Relaxed structures: Bi2Sb2S3Se3

One point defect at a time was put into a sheet of Bi2Sb2S3Se3: Se vacancy (next to 3 Bi and 2 Sb); S-on-Bi antisite (3-fold site). The perfect cell has 30 atoms. Its lattice was held, and the atoms relaxed.

A sheet of Bi2Sb2S3Se3, relaxed in HSE06:
30
Lattice="0 -11.1893 0 11.9207 0 0 0 0 17.9457" pbc="T T F"
S 1.987 -6.336 6.417
S 5.96 -6.336 6.417
S 9.934 -6.336 6.417
Se 0 -3.219 7.202
Se 3.974 -3.219 7.202
Se 7.947 -3.219 7.202
Bi 0 -7.957 7.252
Bi 3.974 -7.957 7.252
Bi 7.947 -7.957 7.252
Se 1.987 -10.059 8.39
Se 5.96 -10.059 8.39
Se 9.934 -10.059 8.39
Bi 1.987 -4.581 8.454
Bi 5.96 -4.581 8.454
Bi 9.934 -4.581 8.454
Sb 0 -1.093 9.56
Sb 3.974 -1.093 9.56
Sb 7.947 -1.093 9.56
Se 0 -6.968 9.698
Se 3.974 -6.968 9.698
Se 7.947 -6.968 9.698
S 1.987 -2.353 10.583
S 5.96 -2.353 10.583
S 9.934 -2.353 10.583
Sb 1.987 -9.032 10.726
Sb 5.96 -9.032 10.726
Sb 9.934 -9.032 10.726
S 0 -10.619 11.51
S 3.974 -10.619 11.51
S 7.947 -10.619 11.51

A sheet of Bi2Sb2S3Se3, relaxed in PBEsol (doubtful: it relaxed to a cell whose proportions differ from the given one's by over 8%):
30
Lattice="0 -10.2909 0 11.8799 0 0 0 0 17.9457" pbc="T T F"
S 1.98 -5.891 6.176
S 5.94 -5.891 6.176
S 9.9 -5.891 6.176
Bi 0 -7.404 7.172
Bi 3.96 -7.404 7.172
Bi 7.92 -7.404 7.172
Se 0 -2.597 7.178
Se 3.96 -2.597 7.178
Se 7.92 -2.597 7.178
Bi 1.98 -4.16 8.357
Bi 5.94 -4.16 8.357
Bi 9.9 -4.16 8.357
Se 1.98 -9.437 8.476
Se 5.94 -9.437 8.476
Se 9.9 -9.437 8.476
Se 0 -6.225 9.58
Se 3.96 -6.225 9.58
Se 7.92 -6.225 9.58
Sb 0 -1.109 9.65
Sb 3.96 -1.109 9.65
Sb 7.92 -1.109 9.65
S 1.98 -2.485 10.654
S 5.94 -2.485 10.654
S 9.9 -2.485 10.654
Sb 1.98 -8.245 10.805
Sb 5.94 -8.245 10.805
Sb 9.9 -8.245 10.805
S 0 -9.67 11.743
S 3.96 -9.67 11.743
S 7.92 -9.67 11.743

A sheet of Bi2Sb2S3Se3, relaxed in r2SCAN:
30
Lattice="0 -10.975 0 11.9623 0 0 0 0 17.9457" pbc="T T F"
S 1.994 -6.222 6.334
S 5.981 -6.222 6.334
S 9.969 -6.222 6.334
Bi 0 -7.822 7.214
Bi 3.987 -7.822 7.214
Bi 7.975 -7.822 7.214
Se 0 -3.059 7.185
Se 3.987 -3.059 7.185
Se 7.975 -3.059 7.185
Se 1.994 -9.915 8.417
Se 5.981 -9.915 8.417
Se 9.969 -9.915 8.417
Bi 1.994 -4.471 8.43
Bi 5.981 -4.471 8.43
Bi 9.969 -4.471 8.43
Sb 0 -1.114 9.587
Sb 3.987 -1.114 9.587
Sb 7.975 -1.114 9.587
Se 0 -6.776 9.657
Se 3.987 -6.776 9.657
Se 7.975 -6.776 9.657
S 1.994 -2.395 10.622
S 5.981 -2.395 10.622
S 9.969 -2.395 10.622
Sb 1.994 -8.85 10.758
Sb 5.981 -8.85 10.758
Sb 9.969 -8.85 10.758
S 0 -10.402 11.587
S 3.987 -10.402 11.587
S 7.975 -10.402 11.587

A neutral Se vacancy (next to 3 Bi and 2 Sb) in a sheet of Bi2Sb2S3Se3, 30-atom cell, relaxed in HSE06:
29
Lattice="0 -11.1893 0 11.9207 0 0 0 0 17.9457" pbc="T T F"
S 2.039 -6.325 6.336
S 9.881 -6.325 6.336
S 5.96 -6.297 6.49
Se 0 -3.246 7.104
Bi 3.955 -7.982 7.246
Bi 7.966 -7.982 7.246
Bi 0 -7.778 7.438
Se 3.989 -3.176 7.388
Se 7.931 -3.176 7.388
Se 1.922 -9.996 8.356
Se 5.96 -10.043 8.396
Se 9.998 -9.996 8.356
Bi 1.884 -4.717 8.367
Bi 10.037 -4.717 8.367
Bi 5.96 -4.655 8.57
Sb 0 -1.159 9.516
Sb 3.948 -1.169 9.51
Sb 7.973 -1.169 9.51
Se 3.947 -6.976 9.695
Se 7.974 -6.976 9.695
S 1.976 -2.389 10.561
S 9.945 -2.389 10.561
Sb 5.96 -8.942 10.686
S 5.96 -2.258 10.652
Sb 1.979 -9.165 10.761
Sb 9.942 -9.165 10.761
S 0 -10.763 11.514
S 3.891 -10.527 11.562
S 8.03 -10.527 11.562

A neutral Se vacancy (next to 3 Bi and 2 Sb) in a sheet of Bi2Sb2S3Se3, 30-atom cell, relaxed in PBEsol (doubtful: it relaxed to a cell whose proportions differ from the given one's by over 8%):
29
Lattice="0 -10.2909 0 11.8799 0 0 0 0 17.9457" pbc="T T F"
S 2.001 -5.887 6.155
S 5.94 -5.858 6.227
S 9.879 -5.887 6.155
Se 0 -2.666 7.074
Bi 3.956 -7.427 7.158
Bi 7.924 -7.427 7.158
Se 3.921 -2.617 7.294
Se 7.959 -2.617 7.294
Bi 0 -7.243 7.372
Bi 1.858 -4.276 8.3
Bi 10.022 -4.276 8.3
Se 1.951 -9.405 8.44
Se 9.929 -9.405 8.44
Bi 5.94 -4.186 8.424
Se 5.94 -9.429 8.493
Se 3.934 -6.247 9.57
Se 7.946 -6.247 9.57
Sb 0 -1.146 9.613
Sb 3.921 -1.135 9.648
Sb 7.959 -1.135 9.648
S 1.95 -2.497 10.632
S 9.93 -2.497 10.632
S 5.94 -2.436 10.691
Sb 1.943 -8.297 10.794
Sb 9.937 -8.297 10.794
Sb 5.94 -8.15 10.76
S 0 -9.806 11.715
S 3.87 -9.519 11.788
S 8.01 -9.519 11.788

A neutral Se vacancy (next to 3 Bi and 2 Sb) in a sheet of Bi2Sb2S3Se3, 30-atom cell, relaxed in r2SCAN:
29
Lattice="0 -10.975 0 11.9623 0 0 0 0 17.9457" pbc="T T F"
S 2.038 -6.217 6.263
S 9.925 -6.217 6.263
S 5.981 -6.193 6.401
Se 0 -3.083 7.07
Bi 3.971 -7.853 7.213
Bi 7.991 -7.853 7.213
Se 3.993 -3.027 7.339
Se 7.969 -3.027 7.339
Bi 0 -7.645 7.4
Bi 1.874 -4.599 8.33
Bi 10.088 -4.599 8.33
Se 1.938 -9.857 8.392
Se 5.981 -9.894 8.429
Se 10.024 -9.857 8.392
Bi 5.981 -4.54 8.524
Sb 3.96 -1.186 9.548
Sb 8.002 -1.186 9.548
Sb 0 -1.169 9.554
Se 3.955 -6.78 9.653
Se 8.008 -6.78 9.653
S 1.978 -2.436 10.589
S 9.985 -2.436 10.589
Sb 5.981 -8.752 10.724
S 5.981 -2.327 10.679
Sb 1.981 -8.958 10.795
Sb 9.981 -8.958 10.795
S 0 -10.545 11.594
S 3.905 -10.28 11.653
S 8.058 -10.28 11.653

A neutral S-on-Bi antisite (3-fold site) in a sheet of Bi2Sb2S3Se3, 30-atom cell, spin-polarized, relaxed in HSE06:
30
Lattice="0 -11.1893 0 11.9207 0 0 0 0 17.9457" pbc="T T F"
S 1.624 -6.36 6.071
S 10.297 -6.36 6.071
S 5.96 -6.709 6.287
S 0 -7.447 6.496
Se 3.948 -3.329 6.925
Se 7.973 -3.329 6.925
Se 0 -2.324 7.343
Bi 3.943 -7.967 7.418
Bi 7.978 -7.967 7.418
Bi 5.96 -4.638 8.319
Bi 1.971 -4.281 8.403
Bi 9.95 -4.281 8.403
Se 5.96 -9.764 8.517
Se 1.867 -10.294 8.681
Se 10.054 -10.294 8.681
Sb 4.074 -1.286 9.541
Sb 7.846 -1.286 9.541
Sb 0 -0.855 9.528
Se 3.737 -6.485 9.566
Se 8.184 -6.485 9.566
Se 0 -7.114 10.129
S 5.96 -2.789 10.412
S 2.339 -2.701 10.488
S 9.582 -2.701 10.488
Sb 1.778 -8.853 10.886
Sb 10.143 -8.853 10.886
Sb 5.96 -9.55 11.147
S 4.138 -11.089 11.62
S 7.782 -11.089 11.62
S 0 -10.168 12.002

A neutral S-on-Bi antisite (3-fold site) in a sheet of Bi2Sb2S3Se3, 30-atom cell, spin-polarized, relaxed in PBEsol (doubtful: it relaxed to a cell whose proportions differ from the given one's by over 8%):
30
Lattice="0 -10.2909 0 11.8799 0 0 0 0 17.9457" pbc="T T F"
S 5.94 -6.108 6.178
S 1.613 -5.927 6.218
S 10.267 -5.927 6.218
S 0 -6.996 6.895
Se 3.864 -2.832 7.06
Se 8.016 -2.832 7.06
Bi 3.928 -7.5 7.285
Bi 7.952 -7.5 7.285
Se 0 -2.452 7.282
Bi 5.94 -4.22 8.278
Se 5.94 -9.338 8.365
Se 1.854 -9.382 8.518
Se 10.026 -9.382 8.518
Bi 1.926 -4.151 8.45
Bi 9.954 -4.151 8.45
Se 3.914 -6.17 9.583
Se 7.966 -6.17 9.583
Sb 3.931 -1.096 9.571
Sb 7.949 -1.096 9.571
Sb 0 -0.993 9.666
Se 0 -6.183 10.022
S 5.94 -2.499 10.493
S 2.085 -2.457 10.649
S 9.795 -2.457 10.649
Sb 1.855 -8.081 10.778
Sb 10.025 -8.081 10.778
Sb 5.94 -8.419 10.879
S 4.061 -9.859 11.645
S 7.819 -9.859 11.645
S 0 -9.547 11.802

A neutral S-on-Bi antisite (3-fold site) in a sheet of Bi2Sb2S3Se3, 30-atom cell, spin-polarized, relaxed in r2SCAN:
30
Lattice="0 -10.975 0 11.9623 0 0 0 0 17.9457" pbc="T T F"
S 1.628 -6.242 6.098
S 10.334 -6.242 6.098
S 5.981 -6.593 6.226
S 0 -7.322 6.598
Se 3.931 -3.221 6.925
Se 8.031 -3.221 6.925
Se 0 -2.338 7.321
Bi 3.957 -7.876 7.376
Bi 8.005 -7.876 7.376
Bi 5.981 -4.551 8.276
Bi 1.968 -4.26 8.392
Bi 9.994 -4.26 8.392
Se 5.981 -9.662 8.48
Se 1.868 -10.052 8.654
Se 10.095 -10.052 8.654
Se 3.808 -6.409 9.56
Se 8.155 -6.409 9.56
Sb 4.052 -1.251 9.567
Sb 7.911 -1.251 9.567
Sb 0 -0.889 9.558
Se 0 -6.861 10.138
S 5.981 -2.749 10.433
S 2.288 -2.65 10.533
S 9.674 -2.65 10.533
Sb 1.794 -8.638 10.879
Sb 10.169 -8.638 10.879
Sb 5.981 -9.288 11.11
S 4.148 -10.812 11.649
S 7.815 -10.812 11.649
S 0 -10.001 11.968
